Cr3Mo3Si2 (R-3)

Cr3Mo3Si2 was derived from Cr3Si (Pm-3n) by making a 2 + 2 superlattice of Cr and Mo (111) planes.

Method
We optimised the atoms and lattice with plane-wave r2SCAN in VASP, keeping the symmetry. For comparison we relaxed it with PBEsol (VASP), the machine-learned potential PET-OMat-S and mBEEF (VASP).

Computing times, on virtual CPUs of a shared Intel Xeon server
Method | k-points | One run
r2SCAN (VASP) | 6×6×6 | not given
r2SCAN (GPAW) | 6×6×6 | 11 min on 8 CPUs
PBEsol (VASP) | 6×6×6 | not given
mBEEF (VASP) | 6×6×6 | not given
PET-OMat-S | n/a | under 1 s on 1 CPU
One run is the wall time to compute the 16-atom cell from scratch, at fixed geometry with those k-points, plus any analysis of its bands, orbitals and charges, which differs between methods.

The properties listed below are for a state with no moment on Cr. mBEEF is a meta-GGA that was fitted to molecules, solids and adsorption together. The density of states is a broadened average over interpolated bands, and can be 20% or more from the value at the Fermi level itself.

Properties
Property | Method and value
Formation energy (eV/atom) | r2SCAN gives −0.179, PBEsol gives −0.335, PET-OMat-S gives −0.267, mBEEF gives −0.128
Volume per atom (Å³) | r2SCAN gives 12.99, PBEsol gives 12.84, PET-OMat-S gives 13.23, mBEEF gives 12.73
Bulk modulus (GPa) | PET-OMat-S gives 232
Density of states within 0.4 eV of E_F (states/eV per atom) | r2SCAN gives 0.59, PBEsol gives 0.62, mBEEF gives 0.58

It has no band gap in r2SCAN, and the states at the Fermi level are mainly Cr d and Mo d.

Stability
At 0 K, PET-OMat-S finds no imaginary vibration at the zone centre.

Structure
data_Cr3Mo3Si2
_symmetry_space_group_name_H-M 'R-3'
_symmetry_Int_Tables_number 148
_cell_length_a 6.66
_cell_length_b 6.66
_cell_length_c 16.237
_cell_angle_alpha 90
_cell_angle_beta 90
_cell_angle_gamma 120
loop_
_atom_site_label
_atom_site_fract_x
_atom_site_fract_y
_atom_site_fract_z
Si1 0 0 0
Si2 0 0 0.5
Si3 0 0 0.2556
Mo1 0.0046 0.2547 0.1226
Cr1 0.0798 0.6581 0.039